Relaxed structures: Sc5N4P

Films of Sc5N4P with (001) faces were cut to different thicknesses. Each has the bulk's composition, and bare surfaces. The in-plane lattice was held at the bulk's, and all atoms relaxed.

The (001) surface of Sc5N4P (I4/m), 4.8 Å film, relaxed in PBE (Quantum ESPRESSO):
20
Lattice="7.376 0 0 0 7.376 0 0 0 15.3803" pbc="T T F"
P 0 0 5.824
Sc 5.043 0.887 6.595
Sc 0.887 2.333 6.595
Sc 6.489 5.043 6.595
Sc 2.333 6.489 6.595
N 2.991 1.576 6.708
N 5.8 2.991 6.708
Sc 3.688 3.688 6.735
N 1.576 4.385 6.708
N 4.385 5.8 6.708
Sc 0 0 8.645
N 5.264 0.697 8.672
N 0.697 2.112 8.672
N 6.679 5.264 8.672
N 2.112 6.679 8.672
Sc 2.801 1.355 8.786
Sc 6.021 2.801 8.786
Sc 1.355 4.575 8.786
Sc 4.575 6.021 8.786
P 3.688 3.688 9.556

The (001) surface of Sc5N4P (I4/m), 7.1 Å film, relaxed in PBE (Quantum ESPRESSO):
30
Lattice="7.376 0 0 0 7.376 0 0 0 17.7606" pbc="T T F"
P 0 0 6.021
Sc 3.688 3.688 6.499
Sc 5.03 0.843 6.663
N 2.987 1.495 6.666
Sc 0.843 2.346 6.663
N 5.881 2.987 6.666
N 1.495 4.389 6.666
Sc 6.533 5.03 6.663
N 4.389 5.881 6.666
Sc 2.346 6.533 6.663
Sc 0 0 8.88
N 5.216 0.732 8.88
Sc 2.854 1.364 8.88
N 0.732 2.16 8.88
Sc 6.012 2.854 8.88
P 3.688 3.688 8.88
Sc 1.364 4.522 8.88
N 6.644 5.216 8.88
Sc 4.522 6.012 8.88
N 2.16 6.644 8.88
Sc 5.03 0.843 11.097
N 2.987 1.495 11.094
Sc 0.843 2.346 11.097
N 5.881 2.987 11.094
N 1.495 4.389 11.094
Sc 6.533 5.03 11.097
N 4.389 5.881 11.094
Sc 2.346 6.533 11.097
Sc 3.688 3.688 11.261
P 0 0 11.74

The (001) surface of Sc5N4P (I4/m), 9.5 Å film, relaxed in PBE (Quantum ESPRESSO):
40
Lattice="7.376 0 0 0 7.376 0 0 0 20.1409" pbc="T T F"
P 0 0 5.958
Sc 3.688 3.688 6.567
Sc 5.027 0.87 6.669
N 2.983 1.53 6.707
Sc 0.87 2.35 6.669
N 5.846 2.983 6.707
N 1.53 4.393 6.707
Sc 6.506 5.027 6.669
N 4.393 5.846 6.707
Sc 2.35 6.506 6.669
Sc 0 0 8.735
N 5.171 0.739 8.834
N 0.739 2.205 8.834
N 6.637 5.171 8.834
N 2.205 6.637 8.834
Sc 2.855 1.347 8.892
Sc 6.029 2.855 8.892
Sc 1.347 4.521 8.892
Sc 4.521 6.029 8.892
P 3.688 3.688 9
P 0 0 11.141
Sc 5.035 0.833 11.249
Sc 0.833 2.341 11.249
Sc 6.543 5.035 11.249
Sc 2.341 6.543 11.249
N 2.949 1.483 11.307
N 5.893 2.949 11.307
N 1.483 4.427 11.307
N 4.427 5.893 11.307
Sc 3.688 3.688 11.406
N 5.218 0.705 13.434
N 0.705 2.158 13.434
N 6.671 5.218 13.434
N 2.158 6.671 13.434
Sc 2.818 1.338 13.472
Sc 6.038 2.818 13.472
Sc 1.338 4.558 13.472
Sc 4.558 6.038 13.472
Sc 0 0 13.574
P 3.688 3.688 14.183
